Relaxed structures: MgZnO2

In MgZnO2, every Mg atom was replaced by Ca, Cu or Cd. Each began in the structure of MgZnO2, and the atoms and the lattice relaxed within its symmetry.

CdZnO2 (Pmmn), unstable to distortion according to a learned potential, relaxed in PBEsol (VASP):
{"group": "Pmmn", "origin": 2, "cell": {"a": 3.125, "b": 4.564, "c": 6.4}, "sites": [["Cd", "2a", 0.25, 0.25, 0.8689], ["O", "2b", 0.25, 0.75, 0.3991], ["O", "2b", 0.25, 0.75, 0.8494], ["Zn", "2a", 0.25, 0.25, 0.3847]]}

CdZnO2 (Pmmn), held on the lattice of MgZnO2, relaxed in PBEsol (VASP):
{"group": "Pmmn", "origin": 2, "cell": {"a": 3.008, "b": 4.241, "c": 5.987}, "sites": [["Cd", "2a", 0.25, 0.25, 0.8754], ["O", "2b", 0.25, 0.75, 0.3948], ["O", "2b", 0.25, 0.75, 0.8432], ["Zn", "2a", 0.25, 0.25, 0.3867]]}
